Relaxed structures: Pr2CuO4

In Pr2CuO4, every Cu atom was replaced by Ni, Zn or Pd. Each began in the structure of Pr2CuO4, and the atoms and the lattice relaxed within its symmetry.

Pr2CuO4 (I4/mmm), spin-polarized, relaxed in r2SCAN (VASP) (doubtful):
{"group": "I4/mmm", "cell": {"a": 3.972, "c": 12.408}, "sites": [["Cu", "2a", 0, 0, 0], ["O", "4c", 0, 0.5, 0], ["O", "4d", 0, 0.5, 0.25], ["Pr", "4e", 0, 0, 0.3512]]}

Pr2NiO4 (I4/mmm), spin-polarized, relaxed in PBEsol (VASP):
{"group": "I4/mmm", "cell": {"a": 3.846, "c": 11.792}, "sites": [["Ni", "2a", 0, 0, 0], ["O", "4c", 0, 0.5, 0], ["O", "4d", 0, 0.5, 0.25], ["Pr", "4e", 0, 0, 0.356]]}

Pr2PdO4 (I4/mmm), unstable to distortion according to a learned potential, relaxed in r2SCAN (VASP):
{"group": "I4/mmm", "cell": {"a": 4.048, "c": 12.383}, "sites": [["O", "4c", 0, 0.5, 0], ["O", "4d", 0, 0.5, 0.25], ["Pd", "2a", 0, 0, 0], ["Pr", "4e", 0, 0, 0.3488]]}

Pr2PdO4 (I4/mmm), held on the lattice of Pr2CuO4, spin-polarized, relaxed in PBEsol (VASP):
{"group": "I4/mmm", "cell": {"a": 3.91, "c": 11.71}, "sites": [["O", "4c", 0, 0.5, 0], ["O", "4d", 0, 0.5, 0.25], ["Pd", "2a", 0, 0, 0], ["Pr", "4e", 0, 0, 0.3531]]}
